PrVGe3 (P63/mmc)

The starting structure is Materials Project mp-978084.

Method
VASP relaxed the atoms and the lattice in PBE, with PBE PAW potentials (V_pv, Ge_d, Pr_3), a 520 eV cutoff, Gaussian smearing of 0.1 eV and 5×5×5 k-points along the computed cell's own vectors. The spins are collinear and spin–orbit coupling is left out, so no moment has an orbital part. An atom's moment is the part within a sphere round it, so the atoms' moments needn't add up to the cell's.

Computing times, on virtual CPUs of a shared Intel Xeon server
Method | k-points | Work | Runs | Total CPU time
PBE (VASP) | 5×5×5 | 1 cell of 10 atoms, relaxed | 6 | 6.1 h
A total includes any relaxation, mostly from another method's geometry, and further runs for band edges, spin states, other properties or references, whose cells and meshes can differ.

The 4f electrons of Pr are frozen in the core, as in Pr³⁺, so no computed moment includes theirs. By Hund's rules the free ion has 3.2 μB, from spin and orbit together, and a crystal's field can lower that. The PBE formation energy is against the pure elements, each relaxed by the same method, and has no fitted corrections. In a test on known compounds, such values lay typically 0.05 eV per atom from measured enthalpies, and over 0.18 in one case of ten. It doesn't show whether the crystal is stable against other compounds.

Results
Net spin moment of the 10-atom cell, without the 4f electrons of Pr: PBE gives 0.00 μB
Formation energy: PBE gives −0.504 eV/atom
Volume: PBE gives 19.32 Å³ per atom

In PBE the state given has no atom with a moment of 0.1 μB or more, and no gap or one of under 0.1 eV. Its spins started with sizes of 2.5 μB on V. The crystal was first relaxed from a start with parallel spins, and two other patterns of signs were then tried at that geometry. Both ended with much the same moments as the first. An order that wasn't tried may lie lower. The relaxation kept the symmetry of the atoms and their starting spins. Any distortions of under 0.02 Å were then averaged out.

Structure
The crystal is hexagonal (P63/mmc). Its 10-atom cell in JSON:
{"lattice_angstrom": [[6.2868, 0.0, 0.0], [-3.1434, 5.4445, 0.0], [0.0, 0.0, 5.6449]], "species": ["V", "V", "Ge", "Ge", "Ge", "Ge", "Ge", "Ge", "Pr", "Pr"], "fractional": [[0.0, 0.0, 0.5], [0.0, 0.0, 0.0], [0.1945, 0.389, 0.75], [0.1945, 0.8055, 0.75], [0.611, 0.8055, 0.75], [0.389, 0.1945, 0.25], [0.8055, 0.1945, 0.25], [0.8055, 0.611, 0.25], [0.6667, 0.3333, 0.75], [0.3333, 0.6667, 0.25]]}

Spin moments in μB, without the 4f electrons of Pr, in the same order of atoms:
PBE: 0.00 0.00 0.00 0.00 0.00 0.00 0.00 0.00 0.00 0.00

Experiment
The measured lattice constant a is 6.2287 Å (Bie, 2009), while PBE gives 6.287 Å. The measured lattice constant c is 5.6566 Å (Bie, 2009), while PBE gives 5.645 Å.